Crystal record: Na2TlAlCl6 (P4/mmm)

The starting structure is that of CsTlF3 (Pm-3m), with Cs replaced by Na and half of the Tl replaced by Al and F replaced by Cl in one ordered arrangement.

The geometry is from PBEsol (GPAW, 550 eV cutoff) under symmetry constraints. Values from the machine-learned potential PET-MAD-S 1.6 and LDA (VASP) follow a separate relaxation.

Computing times, on virtual CPUs of a shared server
Method | k-points | One run
PBEsol (GPAW) | 6×6×3 | 4.6 min on 2 CPUs
LDA (VASP) | 6×6×3 | not given
SCAN (VASP) | 6×6×3 | not given
PET-MAD-S 1.6 | n/a | under 1 s on 1 CPU
One run is the wall time to compute the 10-atom cell from scratch, at fixed geometry with those k-points, plus any analysis of its bands, orbitals and charges, which differs between methods.

A machine-learned potential finds that this structure, once disturbed, distorts and gains at least 351 meV per atom. The density of states is a broadened average over interpolated bands, and can be 20% or more from the value at the Fermi level itself.

The crystal is tetragonal (P4/mmm). Its primitive cell in POSCAR format:
Na2TlAlCl6
1.0
5.3904 0 0
0 5.3904 0
0 0 10.2628
Na Al Cl Tl
2 1 6 1
Direct
0 0 0.816
0 0 0.184
0.5 0.5 0.5
0 0.5 0
0.5 0.5 0.7106
0.5 0 0
0 0.5 0.5
0.5 0.5 0.2894
0.5 0 0.5
0.5 0.5 0

Formation energy (eV/atom): PBEsol gives −1.225, PET-MAD-S 1.6 gives −1.396, LDA gives −1.309
Volume per atom (Å³): PBEsol gives 29.82, PET-MAD-S 1.6 gives 30.06, LDA gives 28.56
Density of states at E_F (states/eV per atom): PBEsol gives 0.08, LDA gives 0.08

It has no band gap in PBEsol, and the states at the Fermi level are mainly Cl p and Al s.

At 0 K, PET-MAD-S 1.6 finds it unstable, with imaginary vibration at the zone centre (down to 305i cm⁻¹).